BiAsO4 (Pbcn)

This crystal was built from BiVO4 (Pbcn) by replacing V by As.

The geometry is from r2SCAN (our DFT code, 500 eV cutoff) under symmetry constraints. Single-point runs followed with the hybrid HSE06 (VASP) and the hybrid RS-DDH+SOC (our DFT code). Values from PBEsol (our DFT code) follow a separate relaxation.

Computing times, on virtual CPUs of a shared AMD EPYC server
Method | k-points | One run
r2SCAN (our DFT code) | 5×2×4 | 79 s on 1 CPU
PBEsol (our DFT code) | 5×2×4 | 50 s on 1 CPU
r2SCAN+D3(BJ) (our DFT code) | 5×2×4 | 42 s on 1 CPU
TASK (VASP) | 5×2×4 | not given
HSE06 (VASP) | 3×1×3 | not given
RS-DDH+SOC (our DFT code) | 3×1×3 | 4.1 min on 4 CPUs
One run is the wall time to compute the 24-atom cell from scratch, at fixed geometry with those k-points, plus any analysis of its bands, orbitals and charges, which differs between methods. One run of RS-DDH+SOC (our DFT code) leaves out the run for its permittivity.

RS-DDH is a range-separated dielectric-dependent hybrid on PBE, with a quarter of exact exchange within the Thomas-Fermi range and a share 1/ε∞ beyond it. By the cell's electronic permittivity in r2SCAN, 1/ε∞ is 20.7%.

data_BiAsO4
_symmetry_space_group_name_H-M 'Pbcn'
_symmetry_Int_Tables_number 60
_cell_length_a 4.906
_cell_length_b 12.148
_cell_length_c 5.295
_cell_angle_alpha 90
_cell_angle_beta 90
_cell_angle_gamma 90
loop_
_atom_site_label
_atom_site_fract_x
_atom_site_fract_y
_atom_site_fract_z
O1 0.3456 0.1946 0.0428
O2 0.2535 0.0375 0.4073
As1 0 0.608 0.25
Bi1 0 0.1279 0.75

Bi has 8 O at 2.44 to 2.54 Å; As has 4 O at 1.70 Å.

At 0 K, r2SCAN finds no imaginary vibration at the zone centre.

Band gap (eV): r2SCAN gives 3.52, HSE06 gives 4.30, PBEsol gives 2.98, RS-DDH+SOC gives 3.99
Formation energy (eV/atom): r2SCAN gives −1.416, PBEsol gives −1.361
Volume per atom (Å³): r2SCAN gives 13.15, PBEsol gives 13.08
Mean static permittivity: PBEsol gives 38.4
Bulk modulus (GPa): PBEsol gives 124
Harmonic-mean electron mass (m_e): r2SCAN gives 0.701, PBEsol gives 0.690
Mean electronic permittivity: r2SCAN gives 4.84, PBEsol gives 5.38
Shear modulus (GPa): PBEsol gives 47

In r2SCAN the gap is nearly direct; the valence edge is mainly O p. r2SCAN+D3(BJ) in our DFT code disagrees on the mean static permittivity, giving 52.5.

A sample of this composition has been made, with a cell that fits I41/a (Sejkora et al., 1994).